Tetragonal NdY2O4Cl from first principles

This crystal was derived from DyY2O4Cl (P4/mmm; itself made from DyBi2O4Cl by substitution) by replacing Dy by Nd.

PBE: plane-wave DFT (VASP), gave the structure
SevenNet-0: machine-learned potential, relaxed for itself

Computing times, on virtual CPUs of a shared server
Method | k-points | One run
PBE (VASP) | 10×10×5 | 9.2 min on 16 CPUs
SevenNet-0 | n/a | under 1 s on 1 CPU
One run is the wall time to compute the 8-atom cell from scratch, at fixed geometry with those k-points, plus any analysis of its bands, orbitals and charges, which differs between methods.

A machine-learned potential finds that this structure, once disturbed, distorts and gains at least 72 meV per atom. PBE: Without U the 4f levels lie too near the Fermi level. The spins were started parallel, and another order may lie lower.

{"space_group": "P4/mmm (No. 123)", "abc_angstrom": [3.955, 3.955, 9.104], "angles": [90, 90, 90], "sites": [["O", "4i", 0, 0.5, 0.1603], ["Cl", "1b", 0, 0, 0.5], ["Y", "2h", 0.5, 0.5, 0.2588], ["Nd", "1a", 0, 0, 0]]}

Nd has 8 O at 2.46 Å; Y has 4 Cl at 3.56 and 4 O at 2.17 Å.

Band gap (eV): PBE gives 0.03
Formation energy (eV/atom): PBE gives −3.211, SevenNet-0 gives −3.233
Spin moment per atom (μB): PBE gives 0.37
Volume per atom (Å³): PBE gives 17.80, SevenNet-0 gives 17.96

The PBE gap is so narrow that the bands may be crossed or inverted.

At 0 K, SevenNet-0 finds it unstable against strain.